Orthorhombic GdTiSb3 from first principles

The starting structure is that of SmVSb3 (Pbcm), with Sm replaced by Gd, and V replaced by Ti.

VASP relaxed the atoms and the lattice in PBE+U, with PBE PAW potentials (Ti_pv, Sb, Gd), a 520 eV cutoff, Gaussian smearing of 0.1 eV, U = 6 eV on Gd f and 2×4×4 k-points along the computed cell's own vectors. The spins are collinear and spin–orbit coupling is left out, so no moment has an orbital part. An atom's moment is the part within a sphere round it, so the atoms' moments needn't add up to the cell's. In a test, a search of spin orders like the one below ended with antiparallel spins for three in four known antiferromagnets, and with parallel ones for seven in eight ferromagnets.

Computing times, on virtual CPUs of a shared server
Method | k-points | Work | Runs | Total CPU time
PBE+U (VASP) | 2×4×4 | 1 cell of 20 atoms, relaxed | 6 | 42 h
A total includes any relaxation, mostly from another method's geometry, and further runs for band edges, spin states, other properties or references, whose cells and meshes can differ.

The PBE+U formation energy is against the pure elements, each relaxed by the same method, and has no fitted corrections. In a test on known compounds, such values lay typically 0.05 eV per atom from measured enthalpies, and over 0.18 in one case of ten. It doesn't show whether the crystal is stable against other compounds.

The crystal is orthorhombic (Pbcm). Its 20-atom cell in POSCAR format:
GdTiSb3
1.0
13.1504 0 0
0 6.2859 0
0 0 6.1438
Ti Sb Gd
4 12 4
Direct
0.0918 0.75 0
0.9082 0.25 0
0.9082 0.25 0.5
0.0918 0.75 0.5
0.4983 0.75 0
0.5017 0.25 0
0.5017 0.25 0.5
0.4983 0.75 0.5
0.9275 0.6124 0.25
0.0725 0.3876 0.75
0.0725 0.1124 0.25
0.9275 0.8876 0.75
0.77 0.0032 0.25
0.23 0.9968 0.75
0.23 0.5032 0.25
0.77 0.4968 0.75
0.6861 0.5079 0.25
0.3139 0.4921 0.75
0.3139 0.0079 0.25
0.6861 0.9921 0.75

Spin moments in μB, in the same order of atoms:
PBE+U: 0.00 0.00 0.00 0.00 0.00 0.00 0.00 0.00 0.00 0.00 0.00 0.00 −0.02 0.02 0.02 −0.02 6.92 −6.92 −6.92 6.92

Property | Method and value
Net spin moment of the 20-atom cell | PBE+U gives 0.00 μB
Formation energy | PBE+U gives −0.674 eV/atom
Volume | PBE+U gives 25.39 Å³ per atom

In PBE+U the state given has antiparallel spins that cancel, and no gap or one of under 0.1 eV. Its spins started with sizes of 7 μB on Gd. The crystal was first relaxed from a start with parallel spins, and two other patterns of signs were then tried at that geometry. The lower lay 4 meV per atom of Gd below the first state, so it was relaxed in its turn and is the one given. The first had parallel spins, with a net moment of 28.10 μB for this cell. So small a difference leaves the true order open. The relaxation kept the symmetry of the atoms and their starting spins. Any distortions of under 0.02 Å were then averaged out.